Crystal record: Cu2GaAlO4 (C2/m)

This crystal was built from Cu2InAlO4 (C2/m; itself made from CuInO2 by substitution) by replacing In by Ga.

How was it computed?
Structure relaxed by PBE in the program VASP. Also run on that structure: G0W0@PBEsol (VASP) and PBE+U (Quantum ESPRESSO; U = 6 eV on Cu 3d with ortho-atomic projectors).

Computing times, on virtual CPUs of a shared server
Method | k-points | One run
PBE (VASP) | 9×5×5 | not given
PBE+U (Quantum ESPRESSO) | 9×5×5 | 6.4 min on 2 CPUs
mBJ (VASP) | 9×5×5 | not given
PBE0 (VASP) | 5×3×3 | not given
G0W0@PBEsol (VASP) | 4×2×2 | not given
One run is the wall time to compute the 8-atom cell from scratch, at fixed geometry with those k-points, plus any analysis of its bands, orbitals and charges, which differs between methods.

The G0W0@PBEsol gap is rough, as its k-mesh is coarse.

Where are the atoms?
The crystal is monoclinic (C2/m). Its primitive cell in fractional coordinates:
a, b, c = 2.949, 5.126, 5.991 Å; α, β, γ = 98.19°, 104.24°, 90°
O 0.9129 0.793 0.8258
O 0.0871 0.207 0.1742
O 0.4141 0.3153 0.8282
O 0.5859 0.6847 0.1718
Al 0 0.5 0
Cu 0.2507 0.2585 0.5015
Cu 0.7493 0.7415 0.4985
Ga 0.5 0 0

Al has 6 O at 1.93 to 1.95 Å; Ga has 6 O at 2.00 to 2.02 Å.

What does the calculation predict?
Property | Method and value
Band gap (eV) | PBE gives 1.26, G0W0@PBEsol gives 2.36, PBE+U gives 1.67
Formation energy (eV/atom) | PBE gives −1.692
Volume per atom (Å³) | PBE gives 10.85
Bulk modulus (GPa) | PBE gives 158
Harmonic-mean electron mass (m_e) | PBE gives 0.508
Shear modulus (GPa) | PBE gives 67

In PBE the gap is indirect; the valence edge is mainly Cu d. The hybrid PBE0 in the program VASP disagrees on the band gap, giving 3.49 eV.

What is known of its stability?
At 0 K, PBE finds no imaginary vibration at the zone centre.